Relaxed structures: Mo4S4SeTe3

Biaxial strain was applied to Mo4S4SeTe3 in the (100) plane. Positive strain is tensile. Indices refer to the conventional cell of the ordered crystal (Cm). The atoms and the rest of the lattice relaxed, so that the only stress is the imposed one.

Mo4S4SeTe3 (Cm), -1.6% biaxial strain in the (100) plane, relaxed in PBE+D3(BJ) (VASP):
{"group": "Cm", "cell": {"a": 26.606, "b": 3.236, "c": 5.589, "beta": 101.99}, "sites": [["Mo", "2a", 0.1288, 0.5, 0.9701], ["Mo", "2a", 0.1291, 0, 0.4565], ["Mo", "2a", 0.3729, 0, 0.0414], ["Mo", "2a", 0.373, 0.5, 0.5359], ["S", "2a", 0.1871, 0.5, 0.3545], ["S", "2a", 0.3135, 0.5, 0.1474], ["S", "2a", 0.3145, 0, 0.6465], ["S", "2a", 0.432, 0.5, 0.2635], ["Se", "2a", 0.4384, 0, 0.77], ["Te", "2a", 0.0527, 0.5, 0.2233], ["Te", "2a", 0.0557, 0, 0.7226], ["Te", "2a", 0.2023, 0, 0.8682]]}

Mo4S4SeTe3 (Cm), -0.8% biaxial strain in the (100) plane, relaxed in PBE+D3(BJ) (VASP):
{"group": "Cm", "cell": {"a": 26.523, "b": 3.263, "c": 5.635, "beta": 102.12}, "sites": [["Mo", "2a", 0.127, 0, 0.4643], ["Mo", "2a", 0.1272, 0.5, 0.9583], ["Mo", "2a", 0.3709, 0.5, 0.5442], ["Mo", "2a", 0.3712, 0, 0.0294], ["S", "2a", 0.0681, 0, 0.7365], ["S", "2a", 0.1854, 0.5, 0.3531], ["S", "2a", 0.1864, 0, 0.8525], ["S", "2a", 0.313, 0, 0.6456], ["Se", "2a", 0.0618, 0.5, 0.2302], ["Te", "2a", 0.2979, 0.5, 0.1322], ["Te", "2a", 0.444, 0.5, 0.2773], ["Te", "2a", 0.4472, 0, 0.7765]]}

Mo4S4SeTe3 (Cm), +0.8% biaxial strain in the (100) plane, relaxed in PBE+D3(BJ) (VASP):
{"group": "Cm", "cell": {"a": 26.37, "b": 3.315, "c": 5.725, "beta": 102.37}, "sites": [["Mo", "2a", 0.1271, 0, 0.4647], ["Mo", "2a", 0.1272, 0.5, 0.9578], ["Mo", "2a", 0.3709, 0.5, 0.5454], ["Mo", "2a", 0.3712, 0, 0.0283], ["S", "2a", 0.0683, 0, 0.7366], ["S", "2a", 0.1851, 0.5, 0.3525], ["S", "2a", 0.1863, 0, 0.8524], ["S", "2a", 0.3132, 0, 0.6459], ["Se", "2a", 0.0621, 0.5, 0.2306], ["Te", "2a", 0.2984, 0.5, 0.1329], ["Te", "2a", 0.4434, 0.5, 0.2768], ["Te", "2a", 0.4469, 0, 0.7761]]}

Mo4S4SeTe3 (Cm), +1.6% biaxial strain in the (100) plane, relaxed in PBE+D3(BJ) (VASP):
{"group": "Cm", "cell": {"a": 26.296, "b": 3.341, "c": 5.771, "beta": 102.5}, "sites": [["Mo", "2a", 0.1271, 0, 0.4651], ["Mo", "2a", 0.1272, 0.5, 0.9576], ["Mo", "2a", 0.3709, 0.5, 0.5459], ["Mo", "2a", 0.3712, 0, 0.0277], ["S", "2a", 0.0684, 0, 0.7367], ["S", "2a", 0.185, 0.5, 0.3524], ["S", "2a", 0.1862, 0, 0.8525], ["S", "2a", 0.3133, 0, 0.646], ["Se", "2a", 0.0622, 0.5, 0.2309], ["Te", "2a", 0.2986, 0.5, 0.133], ["Te", "2a", 0.4431, 0.5, 0.2765], ["Te", "2a", 0.4468, 0, 0.7757]]}

Mo4S4SeTe3 (Cm), +1.6% biaxial strain in the (100) plane, other dimensions held, relaxed in PBE+D3(BJ) (VASP):
{"group": "Cm", "cell": {"a": 26.463, "b": 3.341, "c": 5.771, "beta": 102.43}, "sites": [["Mo", "2a", 0.127, 0, 0.465], ["Mo", "2a", 0.1271, 0.5, 0.9576], ["Mo", "2a", 0.371, 0.5, 0.5458], ["Mo", "2a", 0.3713, 0, 0.0278], ["S", "2a", 0.0687, 0, 0.737], ["S", "2a", 0.1845, 0.5, 0.352], ["S", "2a", 0.1858, 0, 0.8523], ["S", "2a", 0.3138, 0, 0.6463], ["Se", "2a", 0.0625, 0.5, 0.2312], ["Te", "2a", 0.299, 0.5, 0.1334], ["Te", "2a", 0.4428, 0.5, 0.2761], ["Te", "2a", 0.4465, 0, 0.7756]]}
